Relaxed structures: Pb2Se3

Biaxial strain was applied to Pb2Se3 in the (0001) plane. Positive strain is tensile. The atoms and the rest of the lattice relaxed, so that the only stress is the imposed one.

Pb2Se3 (R-3c), -1% biaxial strain in the (0001) plane, relaxed in r2SCAN+rVV10 (VASP):
{"group": "R-3c", "cell": {"a": 7.236, "c": 20.001}, "sites": [["Pb", "12c", 0, 0, 0.1528], ["Se", "18e", 0, 0.31, 0.25]]}

Pb2Se3 (R-3c), -1% biaxial strain in the (0001) plane, relaxed in rev-vdW-DF2 (Quantum ESPRESSO):
{"group": "R-3c", "cell": {"a": 7.332, "c": 19.984}, "sites": [["Pb", "12c", 0, 0, 0.1505], ["Se", "18e", 0, 0.3041, 0.25]]}

Pb2Se3 (R-3c), -0.5% biaxial strain in the (0001) plane, relaxed in r2SCAN+rVV10 (VASP):
{"group": "R-3c", "cell": {"a": 7.272, "c": 19.873}, "sites": [["Pb", "12c", 0, 0, 0.1521], ["Se", "18e", 0, 0.3089, 0.25]]}

Pb2Se3 (R-3c), -0.5% biaxial strain in the (0001) plane, relaxed in rev-vdW-DF2 (Quantum ESPRESSO):
{"group": "R-3c", "cell": {"a": 7.369, "c": 19.846}, "sites": [["Pb", "12c", 0, 0, 0.1497], ["Se", "18e", 0, 0.3029, 0.25]]}

Pb2Se3 (R-3c), +0.5% biaxial strain in the (0001) plane, relaxed in r2SCAN+rVV10 (VASP):
{"group": "R-3c", "cell": {"a": 7.345, "c": 19.613}, "sites": [["Pb", "12c", 0, 0, 0.1508], ["Se", "18e", 0, 0.3067, 0.75]]}

Pb2Se3 (R-3c), +0.5% biaxial strain in the (0001) plane, relaxed in rev-vdW-DF2 (Quantum ESPRESSO):
{"group": "R-3c", "cell": {"a": 7.443, "c": 19.567}, "sites": [["Pb", "12c", 0, 0, 0.1485], ["Se", "18e", 0, 0.3011, 0.75]]}

Pb2Se3 (R-3c), +1% biaxial strain in the (0001) plane, relaxed in r2SCAN+rVV10 (VASP):
{"group": "R-3c", "cell": {"a": 7.382, "c": 19.483}, "sites": [["Pb", "12c", 0, 0, 0.1502], ["Se", "18e", 0, 0.3058, 0.75]]}

Pb2Se3 (R-3c), +1% biaxial strain in the (0001) plane, relaxed in rev-vdW-DF2 (Quantum ESPRESSO):
{"group": "R-3c", "cell": {"a": 7.48, "c": 19.425}, "sites": [["Pb", "12c", 0, 0, 0.1478], ["Se", "18e", 0, 0.3003, 0.75]]}

Pb2Se3 (R-3c), +1% biaxial strain in the (0001) plane, other dimensions held, relaxed in r2SCAN+rVV10 (VASP):
{"group": "R-3c", "cell": {"a": 7.382, "c": 19.745}, "sites": [["Pb", "12c", 0, 0, 0.1507], ["Se", "18e", 0, 0.3057, 0.75]]}

Pb2Se3 (R-3c), +1% biaxial strain in the (0001) plane, other dimensions held, relaxed in rev-vdW-DF2 (Quantum ESPRESSO):
{"group": "R-3c", "cell": {"a": 7.48, "c": 19.707}, "sites": [["Pb", "12c", 0, 0, 0.1483], ["Se", "18e", 0, 0.2997, 0.75]]}
